TaNbPb2S4 (P-6m2)

This crystal was derived from TaPbS2 (P63/mmc) by making a 1 + 1 superlattice of Ta and Nb (0001) planes (on the ordered crystal's own axes).

PBEsol: plane-wave DFT (our DFT code), gave the structure
PET-OMAD-S: machine-learned potential, relaxed for itself

Computing times, on virtual CPUs of a shared Intel Xeon (Granite Rapids) server
Method | k-points | One run
PBEsol (our DFT code) | 13×13×2 | 72 s on 1 CPU
SCAN (VASP) | 13×13×2 | not given
PET-OMAD-S | n/a | under 1 s on 1 CPU
One run is the wall time to compute the 8-atom cell from scratch, at fixed geometry with those k-points, plus any analysis of its bands, orbitals and charges, which differs between methods.

The density of states is a broadened average over interpolated bands, and can be 20% or more from the value at the Fermi level itself. The formation energy's elemental references include the S8 molecule. The k-mesh alone can make changes of about 3% in the density of states, so its trend here is hardly resolved.

Method | Formation energy (eV/atom) | Volume per atom (Å³) | Density of states within 0.4 eV of E_F (states/eV per atom)
PBEsol | −0.975 | 21.24 | 0.33
PET-OMAD-S | −0.968 | 21.30 | n/a

It has no band gap in PBEsol.

At 0 K, PET-OMAD-S finds a vibration that is very soft or unstable.

data_TaNbPb2S4
_symmetry_space_group_name_H-M 'P-6m2'
_symmetry_Int_Tables_number 187
_cell_length_a 3.329
_cell_length_b 3.329
_cell_length_c 17.707
_cell_angle_alpha 90
_cell_angle_beta 90
_cell_angle_gamma 120
loop_
_atom_site_label
_atom_site_fract_x
_atom_site_fract_y
_atom_site_fract_z
S1 0 0 0.0868
S2 0 0 0.4131
Nb1 0.3333 0.6667 0.5
Ta1 0.6667 0.3333 0
Pb1 0 0 0.2517